Relaxed structures: ZnSiO3

A uniaxial stress strained ZnSiO3 along [001]. Positive strain is tensile. The atoms and the rest of the lattice relaxed, so that the only stress is the imposed one.

ZnSiO3 (Ibam), -1.2% uniaxial strain along [001], relaxed in PBE (VASP):
{"group": "Ibam", "cell": {"a": 9.489, "b": 11.122, "c": 5.466}, "sites": [["O", "8f", 0.2463, 0.5, 0.25], ["O", "8j", 0.107, 0.1605, 0], ["O", "8j", 0.1073, 0.3349, 0.5], ["Si", "8j", 0.2484, 0.4192, 0.5], ["Zn", "8g", 0, 0.2479, 0.25]]}

ZnSiO3 (Ibam), +1.2% uniaxial strain along [001], relaxed in PBE (VASP):
{"group": "Ibam", "cell": {"a": 9.453, "b": 10.902, "c": 5.599}, "sites": [["O", "8f", 0.2467, 0.5, 0.25], ["O", "8j", 0.106, 0.1608, 0.5], ["O", "8j", 0.1063, 0.335, 0], ["Si", "8j", 0.2485, 0.4204, 0], ["Zn", "8g", 0, 0.2481, 0.25]]}

ZnSiO3 (Ibam), +2.4% uniaxial strain along [001], relaxed in PBE (VASP):
{"group": "Ibam", "cell": {"a": 9.438, "b": 10.788, "c": 5.665}, "sites": [["O", "8f", 0.247, 0.5, 0.25], ["O", "8j", 0.1056, 0.161, 0], ["O", "8j", 0.1057, 0.3352, 0.5], ["Si", "8j", 0.2486, 0.4209, 0.5], ["Zn", "8g", 0, 0.2482, 0.25]]}

ZnSiO3 (Ibam), +2.4% uniaxial strain along [001], other dimensions held, relaxed in PBE (VASP):
{"group": "Ibam", "cell": {"a": 9.47, "b": 11.013, "c": 5.665}, "sites": [["O", "8f", 0.2492, 0.5, 0.25], ["O", "8j", 0.1061, 0.3369, 0], ["O", "8j", 0.1062, 0.1621, 0.5], ["Si", "8j", 0.2496, 0.421, 0], ["Zn", "8g", 0, 0.2495, 0.25]]}
